Relaxed structures: NbSi4C5

One point defect at a time was put into NbSi4C5: C vacancy (site 3 of 3); Si vacancy (site 2 of 2); C-on-Si antisite (site 2 of 2). The perfect cell has 50 atoms. Its lattice was held, and the atoms relaxed.

A neutral C vacancy (site 3 of 3) in NbSi4C5 (I-4m2), 50-atom cell, relaxed in r2SCAN:
49
Lattice="-6.2504 -3.1252 0 3.1252 -6.2504 0 1.5626 4.6878 11.394" pbc="T T T"
C -3.115 -6.251 0.003
C -0.01 -6.249 0.003
C -3.125 -3.125 -0.001
Si -3.121 -7.817 1.077
Si -3.12 -4.684 1.083
Si -0.004 -4.684 1.077
Si -3.13 -1.566 1.083
Si 0 -1.563 1.069
C -1.564 -7.817 2.178
C -4.686 -4.681 2.16
C -1.561 -4.684 2.178
C 1.563 -4.688 2.153
C -1.564 -1.569 2.16
Si 1.568 -3.118 3.246
Si -1.568 -0.007 3.246
Si -1.563 -6.25 3.273
Si -4.694 -3.126 3.279
Si -1.557 -3.125 3.279
C -3.131 -6.264 4.336
C 0.006 -6.236 4.336
C 0.023 -3.116 4.34
C -0.023 -0.009 4.34
C -3.125 -3.125 4.365
Nb -2.981 -4.72 5.74
Nb 0.267 -4.687 5.748
Nb 0 -1.563 5.741
Nb -3.27 -1.531 5.74
Nb -0.267 1.562 5.748
C -1.631 -1.681 7.016
C 1.631 -1.445 7.016
C -1.434 -4.725 7.107
C 1.434 1.6 7.107
Si 1.572 -3.109 8.025
Si -1.572 -0.016 8.025
Si -1.559 -3.181 8.15
Si 1.559 0.056 8.15
Si -4.688 0 8.166
C 0.02 -3.12 9.205
C -3.103 -0.007 9.218
C -0.02 -0.005 9.205
C 3.125 0 9.24
C -0.023 3.132 9.218
Si -3.108 -1.562 10.312
Si 0 -1.563 10.297
Si 3.108 -1.563 10.312
Si -3.109 1.56 10.294
Si -0.016 1.565 10.294
C -1.559 -4.69 11.376
C 1.559 1.564 11.376

A neutral C vacancy (site 3 of 3) in NbSi4C5 (I-4m2), 50-atom cell, relaxed in PBEsol:
49
Lattice="-6.2407 -3.1203 0 3.1203 -6.2407 0 1.5602 4.6805 11.3718" pbc="T T T"
C -3.109 -6.242 0.002
C -0.011 -6.239 0.002
C -3.12 -3.12 0
Si -3.117 -7.805 1.076
Si -3.115 -4.677 1.083
Si -0.004 -4.676 1.076
Si -3.125 -1.563 1.083
Si 0 -1.56 1.07
C -1.562 -7.805 2.179
C -4.68 -4.675 2.163
C -1.558 -4.676 2.179
C 1.56 -4.68 2.154
C -1.561 -1.566 2.163
Si -1.56 -6.241 3.272
Si -4.687 -3.12 3.282
Si -1.554 -3.121 3.282
Si 1.564 -3.116 3.25
Si -1.564 -0.004 3.25
C -3.125 -6.266 4.341
C 0.004 -6.216 4.341
C 0.019 -3.117 4.349
C -0.019 -0.003 4.349
C -3.12 -3.12 4.365
Nb -2.969 -4.713 5.721
Nb 0.258 -4.678 5.744
Nb 0 -1.56 5.734
Nb -3.272 -1.528 5.721
Nb -0.258 1.558 5.744
C -1.639 -1.671 6.988
C 1.639 -1.45 6.988
C -1.42 -4.717 7.083
C 1.42 1.597 7.083
Si 1.57 -3.117 7.993
Si -1.57 -0.004 7.993
Si -1.556 -3.172 8.126
Si -4.68 0 8.148
Si 1.556 0.052 8.126
C 0.025 -3.116 9.179
C -3.093 -0.006 9.194
C -0.025 -0.005 9.179
C 3.12 0 9.216
C -0.027 3.126 9.194
Si -3.102 -1.558 10.289
Si 0 -1.56 10.273
Si 3.102 -1.562 10.289
Si -3.104 1.559 10.27
Si -0.016 1.561 10.27
C -1.557 -4.683 11.353
C 1.557 1.562 11.353

A neutral C-on-Si antisite (site 2 of 2) in NbSi4C5 (I-4m2), 50-atom cell, relaxed in r2SCAN:
50
Lattice="-6.2504 -3.1252 0 3.1252 -6.2504 0 1.5626 4.6878 11.394" pbc="T T T"
Si -3.129 -7.816 1.06
Si -3.122 -4.692 1.065
Si -0.004 -4.683 1.065
Si -3.125 -1.563 1.065
Si 0.004 -1.56 1.06
C -1.563 -7.806 2.147
C -1.563 -1.57 2.147
C -4.684 -4.684 2.152
C -1.563 -4.688 2.154
C 1.559 -4.692 2.152
Si 1.563 -3.125 3.241
Si -1.565 -6.242 3.258
Si -4.682 -3.108 3.255
Si -1.56 -3.134 3.258
Si -1.568 -0.017 3.255
C -3.125 -6.256 4.334
C -0.007 -6.255 4.333
C -3.118 -3.121 4.333
C 0 -3.12 4.334
C 0 0 4.313
Nb -3.248 -4.718 5.745
Nb 0.123 -4.658 5.745
Nb -3.125 -1.563 5.703
Nb 0.116 -1.552 5.714
Nb -0.116 1.552 5.714
C -1.563 -4.688 7.015
C -1.519 -1.471 7.047
C 1.519 1.471 7.047
C 1.551 -4.409 7.293
C 1.574 -1.842 7.293
Si -1.474 -3.102 8.103
Si -4.777 -0.023 8.103
C 1.563 -3.125 8.244
Si 1.575 -0.091 8.157
Si -1.575 0.091 8.157
C -3.074 -3.125 9.208
C 0.154 -3.12 9.165
C 2.971 -3.13 9.165
C -3.176 0 9.208
C 0 0 9.241
Si -3.125 -1.563 10.287
Si 0.024 -1.572 10.291
Si 3.116 -1.57 10.28
Si -3.116 1.57 10.28
Si -0.024 1.572 10.291
C -1.563 -4.688 11.358
C -1.557 -1.571 11.366
C 1.571 -1.554 11.384
C -1.571 1.554 11.384
C 1.557 1.571 11.366

A neutral C-on-Si antisite (site 2 of 2) in NbSi4C5 (I-4m2), 50-atom cell, relaxed in PBEsol:
50
Lattice="-6.2407 -3.1203 0 3.1203 -6.2407 0 1.5602 4.6805 11.3718" pbc="T T T"
Si -3.125 -7.804 1.059
Si -3.117 -4.686 1.064
Si -0.003 -4.675 1.064
Si -3.12 -1.56 1.065
Si 0.005 -1.557 1.059
C -1.561 -7.795 2.15
C -4.678 -4.678 2.155
C -1.56 -4.68 2.156
C 1.558 -4.683 2.155
C -1.559 -1.566 2.15
Si -1.562 -6.233 3.262
Si -4.679 -3.107 3.261
Si -1.558 -3.128 3.262
Si 1.56 -3.12 3.254
Si -1.562 -0.013 3.261
C -3.117 -6.251 4.344
C -0.004 -6.234 4.34
C -3.117 -3.126 4.34
C -0.003 -3.11 4.344
C 0 0 4.334
Nb -3.219 -4.713 5.736
Nb 0.099 -4.648 5.736
Nb -3.12 -1.56 5.684
Nb 0.111 -1.554 5.723
Nb -0.111 1.554 5.723
C -1.56 -4.68 6.992
C -1.518 -1.467 7.016
C 1.518 1.467 7.016
C 1.544 -4.395 7.268
C 1.577 -1.845 7.268
Si -1.463 -3.094 8.073
Si 1.576 -0.096 8.124
Si -4.778 -0.026 8.073
Si -1.576 0.096 8.124
C 1.56 -3.12 8.224
C 0.173 -3.115 9.128
C 2.947 -3.126 9.128
C -3.063 -3.119 9.18
C -3.177 -0.001 9.18
C 0 0 9.213
Si -3.12 -1.56 10.263
Si 0.025 -1.57 10.266
Si 3.111 -1.569 10.253
Si -3.111 1.569 10.253
Si -0.025 1.57 10.266
C -1.56 -4.68 11.332
C -1.554 -1.569 11.341
C 1.554 1.569 11.341
C 1.569 -1.551 11.361
C -1.569 1.551 11.361
